Monoclinic Pd4Au3Sn2 from first principles

The starting structure is a calculated one from the Alexandria database (agm003332623).

r2SCAN: meta-GGA DFT (our DFT code), gave the structure
PBEsol: plane-wave DFT (our DFT code), relaxed for itself
PET-OMAD-S: machine-learned potential, relaxed for itself

Computing times, on virtual CPUs of a shared AMD EPYC server
Method | k-points | One run
r2SCAN (our DFT code) | 9×9×4 | 2 min on 1 CPU
r2SCAN (GPAW) | 9×9×4 | not given
PBEsol (our DFT code) | 9×9×4 | 73 s on 1 CPU
r2SCAN+SOC (our DFT code) | 9×9×4 | 1.8 min on 4 CPUs
HSE06 (our DFT code) | 9×9×4 | 75 s on 8 CPUs
PET-OMAD-S | n/a | under 1 s on 1 CPU
One run is the wall time to compute the 9-atom cell from scratch, at fixed geometry with those k-points, plus any analysis of its bands, orbitals and charges, which differs between methods.

The density of states is a broadened average over interpolated bands, and can be 20% or more from the value at the Fermi level itself.

Property | r2SCAN | PBEsol | PET-OMAD-S
Formation energy (eV/atom) | −0.324 | −0.357 | −0.354
Volume per atom (Å³) | 16.96 | 16.56 | 16.53
Bulk modulus (GPa) | n/a | 164 | 152
Density of states at E_F (states/eV per atom) | 0.30 | 0.31 | n/a
Shear modulus (GPa) | n/a | 37 | 25
Debye temperature from elasticity (K) | n/a | 216 | 178
Highest phonon at Γ (cm⁻¹) | n/a | 174 | 174

It has no band gap in r2SCAN. It has none in HSE06 either.

At 0 K, PBEsol finds no imaginary vibration at the zone centre.

Monoclinic, C2/m (No. 12), with a = 8.661 Å, b = 4.170 Å, c = 8.666 Å, β = 102.8°
Pd 4i (0.002, 0, 0.322), 4i (0.331, 0, 0.112)
Sn 4i (0.671, 0, 0.220)
Au 2a (0, 0, 0), 4i (0.339, 0, 0.449)